Relaxed structures: AlB3N4

Hydrostatic pressure was applied to AlB3N4. The atoms and the lattice relaxed at each pressure.

AlB3N4 (P-6m2), at 2 GPa, relaxed in PBE+D3(BJ):
{"group": "P-6m2", "cell": {"a": 2.699, "c": 12.364}, "sites": [["Al", "1a", 0, 0, 0], ["B", "1b", 0, 0, 0.5], ["B", "2h", "1/3", "2/3", 0.2481], ["N", "1c", "1/3", "2/3", 0], ["N", "1d", "1/3", "2/3", 0.5], ["N", "2i", "2/3", "1/3", 0.2487]]}

AlB3N4 (P-6m2), at 4 GPa, relaxed in PBE+D3(BJ):
{"group": "P-6m2", "cell": {"a": 2.694, "c": 11.921}, "sites": [["Al", "1a", 0, 0, 0], ["B", "1b", 0, 0, 0.5], ["B", "2h", "1/3", "2/3", 0.2485], ["N", "1c", "1/3", "2/3", 0], ["N", "1d", "1/3", "2/3", 0.5], ["N", "2i", "2/3", "1/3", 0.2492]]}

AlB3N4 (P-6m2), at 6 GPa, relaxed in PBE+D3(BJ):
{"group": "P-6m2", "cell": {"a": 2.689, "c": 11.595}, "sites": [["Al", "1a", 0, 0, 0], ["B", "1b", 0, 0, 0.5], ["B", "2h", "1/3", "2/3", 0.2486], ["N", "1c", "1/3", "2/3", 0], ["N", "1d", "1/3", "2/3", 0.5], ["N", "2i", "2/3", "1/3", 0.2495]]}

AlB3N4 (P-6m2), at 8 GPa, relaxed in PBE+D3(BJ):
{"group": "P-6m2", "cell": {"a": 2.685, "c": 11.334}, "sites": [["Al", "1a", 0, 0, 0], ["B", "1b", 0, 0, 0.5], ["B", "2h", "1/3", "2/3", 0.2486], ["N", "1c", "1/3", "2/3", 0], ["N", "1d", "1/3", "2/3", 0.5], ["N", "2i", "2/3", "1/3", 0.2496]]}
